Relaxed structures: KLiTe

A uniaxial stress strained KLiTe along [001]. Positive strain is tensile. The atoms and the rest of the lattice relaxed, so that the only stress is the imposed one.

KLiTe (P4/nmm), relaxed in LDA (VASP):
{"group": "P4/nmm", "origin": 2, "cell": {"a": 4.698, "c": 7.501}, "sites": [["K", "2c", 0.25, 0.25, 0.3354], ["Li", "2a", 0.25, 0.75, 0], ["Te", "2c", 0.25, 0.25, 0.7991]]}

KLiTe (P4/nmm), relaxed in vdW-DF-cx (SIESTA):
{"group": "P4/nmm", "origin": 2, "cell": {"a": 4.816, "c": 7.702}, "sites": [["K", "2c", 0.25, 0.25, 0.3351], ["Li", "2a", 0.25, 0.75, 0], ["Te", "2c", 0.25, 0.25, 0.7977]]}

KLiTe (P4/nmm), -1% uniaxial strain along [001], relaxed in PBEsol (GPAW):
{"group": "P4/nmm", "origin": 2, "cell": {"a": 4.789, "c": 7.57}, "sites": [["K", "2c", 0.25, 0.25, 0.3345], ["Li", "2a", 0.25, 0.75, 0], ["Te", "2c", 0.25, 0.25, 0.7997]]}

KLiTe (P4/nmm), -1% uniaxial strain along [001], relaxed in LDA (VASP):
{"group": "P4/nmm", "origin": 2, "cell": {"a": 4.712, "c": 7.426}, "sites": [["K", "2c", 0.25, 0.25, 0.3342], ["Li", "2a", 0.25, 0.75, 0], ["Te", "2c", 0.25, 0.25, 0.7994]]}

KLiTe (P4/nmm), -1% uniaxial strain along [001], relaxed in vdW-DF-cx (SIESTA):
{"group": "P4/nmm", "origin": 2, "cell": {"a": 4.83, "c": 7.624}, "sites": [["K", "2c", 0.25, 0.25, 0.3338], ["Li", "2a", 0.25, 0.75, 0], ["Te", "2c", 0.25, 0.25, 0.7978]]}

KLiTe (P4/nmm), +1% uniaxial strain along [001], relaxed in PBEsol (GPAW):
{"group": "P4/nmm", "origin": 2, "cell": {"a": 4.761, "c": 7.723}, "sites": [["K", "2c", 0.25, 0.25, 0.3363], ["Li", "2a", 0.25, 0.75, 0], ["Te", "2c", 0.25, 0.25, 0.7993]]}

KLiTe (P4/nmm), +1% uniaxial strain along [001], relaxed in LDA (VASP):
{"group": "P4/nmm", "origin": 2, "cell": {"a": 4.685, "c": 7.576}, "sites": [["K", "2c", 0.25, 0.25, 0.3365], ["Li", "2a", 0.25, 0.75, 0], ["Te", "2c", 0.25, 0.25, 0.799]]}

KLiTe (P4/nmm), +1% uniaxial strain along [001], relaxed in vdW-DF-cx (SIESTA):
{"group": "P4/nmm", "origin": 2, "cell": {"a": 4.805, "c": 7.778}, "sites": [["K", "2c", 0.25, 0.25, 0.3358], ["Li", "2a", 0.25, 0.75, 0], ["Te", "2c", 0.25, 0.25, 0.7976]]}

KLiTe (P4/nmm), +2% uniaxial strain along [001], relaxed in PBEsol (GPAW):
{"group": "P4/nmm", "origin": 2, "cell": {"a": 4.748, "c": 7.799}, "sites": [["K", "2c", 0.25, 0.25, 0.337], ["Li", "2a", 0.25, 0.75, 0], ["Te", "2c", 0.25, 0.25, 0.7993]]}

KLiTe (P4/nmm), +2% uniaxial strain along [001], relaxed in LDA (VASP):
{"group": "P4/nmm", "origin": 2, "cell": {"a": 4.671, "c": 7.651}, "sites": [["K", "2c", 0.25, 0.25, 0.3375], ["Li", "2a", 0.25, 0.75, 0], ["Te", "2c", 0.25, 0.25, 0.7989]]}

KLiTe (P4/nmm), +2% uniaxial strain along [001], relaxed in vdW-DF-cx (SIESTA):
{"group": "P4/nmm", "origin": 2, "cell": {"a": 4.795, "c": 7.855}, "sites": [["K", "2c", 0.25, 0.25, 0.3367], ["Li", "2a", 0.25, 0.75, 0], ["Te", "2c", 0.25, 0.25, 0.7971]]}

KLiTe (P4/nmm), +2% uniaxial strain along [001], other dimensions held, relaxed in PBEsol (GPAW):
{"group": "P4/nmm", "origin": 2, "cell": {"a": 4.775, "c": 7.799}, "sites": [["K", "2c", 0.25, 0.25, 0.3361], ["Li", "2a", 0.25, 0.75, 0], ["Te", "2c", 0.25, 0.25, 0.7999]]}

KLiTe (P4/nmm), +2% uniaxial strain along [001], other dimensions held, relaxed in LDA (VASP):
{"group": "P4/nmm", "origin": 2, "cell": {"a": 4.698, "c": 7.651}, "sites": [["K", "2c", 0.25, 0.25, 0.3366], ["Li", "2a", 0.25, 0.75, 0], ["Te", "2c", 0.25, 0.25, 0.7994]]}

KLiTe (P4/nmm), +2% uniaxial strain along [001], other dimensions held, relaxed in vdW-DF-cx (SIESTA):
{"group": "P4/nmm", "origin": 2, "cell": {"a": 4.815, "c": 7.855}, "sites": [["K", "2c", 0.25, 0.25, 0.336], ["Li", "2a", 0.25, 0.75, 0], ["Te", "2c", 0.25, 0.25, 0.7973]]}
